Relaxed structures: Pt3Ga

The outermost plane of Pt on both faces of a (101) film of Pt3Ga was replaced by Co, Ni or Pd. The film has 16 atoms in its cell. They relaxed, at the in-plane lattice that an earlier step gave it.

A (101) film of Pt3Ga, about 9 Å thick, relaxed in PBEsol:
16
Lattice="5.5225 0 0 -2.7112 4.7533 0 0 0 20.0886" pbc="T T F"
Pt 4.087 1.162 6.575
Ga -0.103 3.316 6.563
Pt 1.297 0.821 6.766
Pt 2.46 3.39 6.837
Pt 0.309 4.689 8.77
Ga 0.041 0.06 8.939
Pt -1.318 2.459 8.91
Pt 1.446 2.214 9.102
Pt -1.246 4.2 10.987
Ga 2.87 1.6 11.149
Pt 1.518 3.955 11.178
Pt -0.109 1.725 11.319
Pt 1.614 0.839 13.322
Pt 3.262 3.023 13.251
Pt 4.347 0.499 13.514
Ga 0.303 3.098 13.526

A (101) film of Pt3Ga, about 9 Å thick, with Co for the outermost Pt, spin-polarized, relaxed in PBEsol:
16
Lattice="5.5225 0 0 -2.7112 4.7533 0 0 0 19.9607" pbc="T T F"
Ga 0.077 3.226 6.611
Pt 2.798 3.229 6.734
Co 1.236 0.833 6.801
Co 4.419 0.897 6.805
Pt 0.192 4.695 8.694
Pt 1.408 2.23 8.896
Pt -1.322 2.373 8.893
Ga -2.654 4.705 8.918
Ga 2.854 1.708 11.042
Pt 1.522 4.04 11.068
Pt -1.208 4.183 11.065
Pt 0.008 1.719 11.267
Co 1.675 0.828 13.16
Co 4.015 0.763 13.155
Pt 2.925 3.184 13.227
Ga 0.123 3.188 13.349

A (101) film of Pt3Ga, about 9 Å thick, with Ni for the outermost Pt, spin-polarized, relaxed in PBEsol:
16
Lattice="5.5225 0 0 -2.7112 4.7533 0 0 0 19.9607" pbc="T T F"
Ga 0.078 3.135 6.673
Ni 1.377 0.803 6.824
Ni 4.299 0.946 6.807
Pt 2.768 3.305 6.795
Pt 0.205 4.695 8.715
Ga 0.047 0.038 8.877
Pt 1.422 2.233 8.929
Pt -1.335 2.396 8.917
Pt 1.535 4.017 11.043
Pt -1.222 4.181 11.031
Ga 2.864 1.622 11.084
Pt -0.005 1.718 11.246
Ni 1.534 0.858 13.137
Ni 4.134 0.714 13.154
Pt 2.954 3.109 13.166
Ga 0.122 3.279 13.288

A (101) film of Pt3Ga, about 9 Å thick, with Pd for the outermost Pt, relaxed in PBEsol:
16
Lattice="5.5225 0 0 -2.7112 4.7533 0 0 0 19.9607" pbc="T T F"
Pd 4.129 1.094 6.499
Ga -0.025 3.26 6.601
Pd 1.357 0.802 6.69
Pt 2.549 3.345 6.817
Pt 0.314 4.697 8.729
Pt -1.298 2.442 8.832
Ga 0.049 0.081 8.858
Pt 1.463 2.211 9.034
Pt -1.263 4.203 10.926
Ga 2.862 1.579 11.103
Pt 1.498 3.972 11.128
Pt -0.114 1.717 11.232
Pt 3.173 3.069 13.144
Pd 1.554 0.859 13.271
Ga 0.225 3.154 13.359
Pd 4.305 0.567 13.462
